Computed properties of Sr4CdCuP2As2 (Pm)

Sr4CdCuP2As2 was built from Sr2ZnPAs (P21/m) by replacing 50% of the Zn by Cd in an ordered pattern, then replacing Zn by Cu.

Structure relaxed by r2SCAN in our DFT code. Relaxed separately: the hybrid HSE06 (our DFT code) and PBEsol (our DFT code).

Computing times, on virtual CPUs of a shared AMD EPYC server
Method | k-points | One run
r2SCAN (our DFT code) | 4×7×4 | 2.5 min on 1 CPU
PBEsol (our DFT code) | 4×7×4 | 93 s on 1 CPU
rSCAN (VASP) | 4×7×4 | not given
TASK (VASP) | 4×7×4 | not given
HSE06 (our DFT code) | 4×7×4 | 2.1 min on 6 CPUs
One run is the wall time to compute the 10-atom cell from scratch, at fixed geometry with those k-points, plus any analysis of its bands, orbitals and charges, which differs between methods.

The formation energy's elemental references include orthorhombic P. HSE06 tends to make a metal's bands too wide and its moments too large, so a GGA is often nearer to measurement. The density of states is a broadened average over interpolated bands, and can be 20% or more from the value at the Fermi level itself.

The crystal is monoclinic (Pm). Its primitive cell in JSON:
{"lattice_angstrom": [[7.6515, 0.0, -0.2587], [0.0, 4.2301, 0.0], [-3.0877, 0.0, 8.85]], "species": ["P", "P", "Cd", "Cu", "As", "As", "Sr", "Sr", "Sr", "Sr"], "fractional": [[0.8265, 0.75, 0.8173], [0.2133, 0.25, 0.2021], [0.4883, 0.75, 0.7433], [0.5179, 0.25, 0.2497], [0.6905, 0.75, 0.273], [0.265, 0.25, 0.7027], [0.1627, 0.75, 0.4074], [0.8047, 0.25, 0.5869], [0.2383, 0.75, 0.9774], [0.7927, 0.25, 0.0402]]}

Formation energy (eV/atom): r2SCAN gives −0.965, HSE06 gives −0.880, PBEsol gives −0.798
Volume per atom (Å³): r2SCAN gives 28.31, HSE06 gives 28.50, PBEsol gives 27.27
Bulk modulus (GPa): PBEsol gives 40
Density of states at E_F (states/eV per atom): r2SCAN gives 0.38, HSE06 gives 0.28, PBEsol gives 0.41
Shear modulus (GPa): PBEsol gives 10
Debye temperature from elasticity (K): PBEsol gives 167

It has no band gap in r2SCAN. It has none in HSE06 either.

At 0 K, r2SCAN finds no imaginary vibration at the zone centre.